Relaxed structures: Ni2GeSi

Films of Ni2GeSi with (010) faces were cut to different thicknesses. Each has the bulk's composition, and bare surfaces. Indices refer to the conventional cell of the ordered crystal (P21/m). The in-plane lattice was held at the bulk's, and all atoms relaxed.

Ni2GeSi (P21/m), relaxed in PBE (Quantum ESPRESSO):
{"group": "P2_1/m", "cell": {"a": 5.253, "b": 3.436, "c": 5.753, "beta": 90.03}, "sites": [["Ge", "2e", 0.1874, 0.75, 0.5909], ["Ni", "2e", 0.0121, 0.75, 0.1791], ["Ni", "2e", 0.4986, 0.25, 0.7022], ["Si", "2e", 0.3166, 0.25, 0.081]]}

The (010) surface of Ni2GeSi (P21/m), 3.4 Å film, relaxed in PBE (Quantum ESPRESSO):
8
Lattice="5.7529 -0.0003 0 -0.0027 5.2529 0 0 0 14.7158" pbc="T T F"
Ge 2.875 3.94 5.805
Si -0.001 1.313 6.627
Ni 1.636 0.001 7.356
Ni 1.635 2.627 7.358
Ni 4.116 2.626 7.358
Ni 4.114 5.252 7.36
Si -0.002 3.94 8.089
Ge 2.875 1.313 8.911

The (010) surface of Ni2GeSi (P21/m), 5.1 Å film, relaxed in PBE (Quantum ESPRESSO):
12
Lattice="5.7529 -0.0003 0 -0.0027 5.2529 0 0 0 16.4316" pbc="T T F"
Ge 2.442 4.3 6.462
Ni 4.71 5.163 6.629
Si 0.358 1.686 6.687
Ni 4.035 2.579 6.671
Ni 1.089 0.031 8.216
Ge 3.347 0.955 8.216
Ni 1.751 2.679 8.216
Si 5.301 3.625 8.216
Si 0.358 1.686 9.745
Ni 4.035 2.579 9.76
Ni 4.71 5.163 9.803
Ge 2.442 4.3 9.969

The (010) surface of Ni2GeSi (P21/m), 6.9 Å film, relaxed in PBE (Quantum ESPRESSO):
16
Lattice="5.7529 -0.0003 0 -0.0027 5.2529 0 0 0 18.1474" pbc="T T F"
Ge 2.393 4.346 6.389
Si 0.311 1.696 6.664
Ni 4.001 2.616 6.681
Ni 4.666 5.158 6.661
Ni 1.05 0.051 8.185
Ge 3.345 0.99 8.234
Ni 1.705 2.676 8.161
Si 5.27 3.615 8.26
Si 0.48 1.638 9.888
Ge 2.405 4.263 9.913
Ni 4.045 2.577 9.987
Ni 4.7 5.201 9.962
Ni 1.084 0.095 11.487
Ni 1.749 2.637 11.466
Si 5.439 3.557 11.484
Ge 3.357 0.907 11.758
